Crystal record: Nb3Co4Ge4 (Immm)

Nb3Co4Ge4 was built from Zr3Co4Ge4 (Immm) by replacing Zr by Nb.

Method
We optimised the atoms and lattice with plane-wave r2SCAN in VASP, keeping the symmetry. For comparison we relaxed it with PBEsol (GPAW) and the machine-learned potential PET-OMat-S.

Computing times, on virtual CPUs of a shared Intel Xeon server
Method | k-points | One run
r2SCAN (VASP) | 8×8×8 | not given
PBEsol (GPAW) | 8×8×8 | 6.3 min on 8 CPUs
PET-OMat-S | n/a | under 1 s on 1 CPU
One run is the wall time to compute the 11-atom cell from scratch, at fixed geometry with those k-points, plus any analysis of its bands, orbitals and charges, which differs between methods.

The properties listed below are for a state with no moment on Co. The density of states is a broadened average over interpolated bands, and can be 20% or more from the value at the Fermi level itself.

Structure
The crystal is orthorhombic (Immm). Its primitive cell in POSCAR format:
Nb3Co4Ge4
1.0
-3.7617 0 0
0 6.4703 0
1.8808 -3.2352 -6.215
Co Ge Nb
4 4 3
Direct
0.6787 0.9757 0.3573
0.3213 0.0243 0.6427
0.6787 0.3816 0.3573
0.3213 0.6184 0.6427
0.5 0.7027 0
0.5 0.2973 0
0.7874 0.7874 0.5749
0.2126 0.2126 0.4251
0 0 0
0.1262 0.6262 0.2525
0.8738 0.3738 0.7475

Properties
Formation energy (eV/atom): r2SCAN gives −0.313, PBEsol gives −0.432, PET-OMat-S gives −0.357
Volume per atom (Å³): r2SCAN gives 13.75, PBEsol gives 13.63, PET-OMat-S gives 14.11
Bulk modulus (GPa): PET-OMat-S gives 187
Density of states within 0.4 eV of E_F (states/eV per atom): r2SCAN gives 0.62, PBEsol gives 0.70

It has no band gap in r2SCAN, and the states at the Fermi level are mainly Co d and Nb d.

Stability
At 0 K, PET-OMat-S finds it unstable, with imaginary vibration in a supercell of 44 atoms (down to 59i cm⁻¹).